Magnetic moments of Gd5Ru3Al2 (I213)

The starting structure is that of Ce5Ru3Al2 (R3), with Ce replaced by Gd.

Method
VASP relaxed the atoms and the lattice in PBE+U, with PBE PAW potentials (Al, Ru_pv, Gd), a 520 eV cutoff, Gaussian smearing of 0.1 eV, U = 6 eV on Gd f and 4×4×4 k-points along the computed cell's own vectors. The spins are collinear and spin–orbit coupling is left out, so no moment has an orbital part. An atom's moment is the part within a sphere round it, so the atoms' moments needn't add up to the cell's. In a test, a search of spin orders like the one below ended with antiparallel spins for three in four known antiferromagnets, and with parallel ones for seven in eight ferromagnets.

Computing times, on virtual CPUs of a shared Intel Xeon server
Method | k-points | Work | Runs | Total CPU time
PBE+U (VASP) | 4×4×4 | 1 cell of 20 atoms, relaxed | 4 | 35 h
A total includes any relaxation, mostly from another method's geometry, and further runs for band edges, spin states, other properties or references, whose cells and meshes can differ.

The PBE+U formation energy is against the pure elements, each relaxed by the same method, and has no fitted corrections. In a test on known compounds, such values lay typically 0.05 eV per atom from measured enthalpies, and over 0.18 in one case of ten. It doesn't show whether the crystal is stable against other compounds.

Structure
The crystal is cubic (I213). Its 20-atom cell in POSCAR format:
Gd5Ru3Al2
1.0
6.8789 3.9715 2.8083
-6.8789 3.9715 2.8083
0 -7.943 2.8083
Al Ru Gd
4 6 10
Direct
0.3179 0.9075 0.4075
0.9075 0.4075 0.3179
0.4075 0.3179 0.9075
0.9971 0.9971 0.9971
0.1575 0.7867 0.0367
0.7867 0.0367 0.1575
0.0367 0.1575 0.7867
0.5283 0.2783 0.6575
0.2783 0.6575 0.5283
0.6575 0.5283 0.2783
0.1575 0.2251 0.4751
0.2251 0.4751 0.1575
0.4751 0.1575 0.2251
0.6942 0.9075 0.4075
0.9075 0.4075 0.6942
0.4075 0.6942 0.9075
0.0899 0.8399 0.6575
0.8399 0.6575 0.0899
0.6575 0.0899 0.8399
0.6208 0.6208 0.6208

Spin moments in μB, in the same order of atoms:
PBE+U: 0.00 0.00 0.00 0.00 −0.19 −0.19 −0.19 −0.19 −0.19 −0.19 6.94 6.94 6.94 6.95 6.95 6.95 6.94 6.94 6.94 6.95

Results
Property | Method and value
Net spin moment of the 20-atom cell | PBE+U gives 71.96 μB
Formation energy | PBE+U gives −0.410 eV/atom
Volume | PBE+U gives 23.02 Å³ per atom

In PBE+U the state given has parallel spins, and no gap or one of under 0.1 eV. Its spins started with sizes of 7 μB on Gd. The crystal was first relaxed from a start with parallel spins, and two other patterns of signs were then tried at that geometry. The first state is the one given. The nearest other had antiparallel spins that don't cancel, with a net moment of 57.71 μB for this cell, and lay 2 meV per atom of Gd above it. So small a difference leaves the true order open. The relaxation kept the symmetry of the atoms and their starting spins. Any distortions of under 0.02 Å were then averaged out. The crystal started in the space group R3 and ended in I213.